Crystal record: ErV4Cr4Fe4 (I4/mmm)

The starting structure is that of TbV4Fe8 (I4/mmm), with Tb replaced by Er, and the Fe on one of its sites replaced by Cr.

Method
VASP relaxed the atoms and the lattice in PBE, with PBE PAW potentials (V_pv, Cr_pv, Fe_pv, Er_3), a 520 eV cutoff, Gaussian smearing of 0.1 eV and 6×6×6 k-points along the computed cell's own vectors. The spins are collinear and spin–orbit coupling is left out, so no moment has an orbital part. An atom's moment is the part within a sphere round it, so the atoms' moments needn't add up to the cell's. In a test, such moments on V to Ni lay typically 0.2 to 0.4 μB from measured ordered moments. In a test, a search of spin orders like the one below ended with antiparallel spins for three in four known antiferromagnets, and with parallel ones for seven in eight ferromagnets.

Computing times, on virtual CPUs of a shared Intel Xeon server
Method | k-points | Work | Runs | Total CPU time
PBE (VASP) | 6×6×6 | 1 cell of 13 atoms, relaxed | 6 | 13 h
A total includes any relaxation, mostly from another method's geometry, and further runs for band edges, spin states, other properties or references, whose cells and meshes can differ.

The 4f electrons of Er are frozen in the core, as in Er³⁺, so no computed moment includes theirs. By Hund's rules the free ion has 9 μB, from spin and orbit together, and a crystal's field can lower that. The PBE formation energy is against the pure elements, each relaxed by the same method, and has no fitted corrections. In a test on known compounds, such values lay typically 0.05 eV per atom from measured enthalpies, and over 0.18 in one case of ten. It doesn't show whether the crystal is stable against other compounds.

Structure
The crystal is tetragonal (I4/mmm). Its 13-atom cell in JSON:
{"lattice_angstrom": [[-4.1886, 4.1886, 2.417], [4.1886, -4.1886, 2.417], [4.1886, 4.1886, -2.417]], "species": ["V", "V", "V", "V", "Cr", "Cr", "Cr", "Cr", "Fe", "Fe", "Fe", "Fe", "Er"], "fractional": [[0.3565, 0.0, 0.3565], [0.6435, 0.0, 0.6435], [0.0, 0.6435, 0.6435], [0.0, 0.3565, 0.3565], [0.277, 0.5, 0.777], [0.723, 0.5, 0.223], [0.5, 0.723, 0.223], [0.5, 0.277, 0.777], [0.0, 0.0, 0.5], [0.5, 0.5, 0.5], [0.0, 0.5, 0.0], [0.5, 0.0, 0.0], [0.0, 0.0, 0.0]]}

Spin moments in μB, without the 4f electrons of Er, in the same order of atoms:
PBE: −0.07 −0.07 −0.07 −0.07 −0.14 −0.14 −0.14 −0.14 0.81 0.81 0.81 0.81 −0.10

Results
Net spin moment of the 13-atom cell, without the 4f electrons of Er: PBE gives 2.18 μB
Formation energy: PBE gives 0.000 eV/atom
Volume: PBE gives 13.05 Å³ per atom

In PBE the state given has parallel spins, and no gap or one of under 0.1 eV. Its spins started with sizes of 2.5 μB on V, 3 μB on Cr and 3 μB on Fe. The crystal was first relaxed from a start with parallel spins, and two other patterns of signs were then tried at that geometry. The first state is the one given. The nearest other had antiparallel spins that cancel, and lay 5 meV per atom of Fe above it. So small a difference leaves the true order open. The relaxation kept the symmetry of the atoms and their starting spins. Any distortions of under 0.02 Å were then averaged out.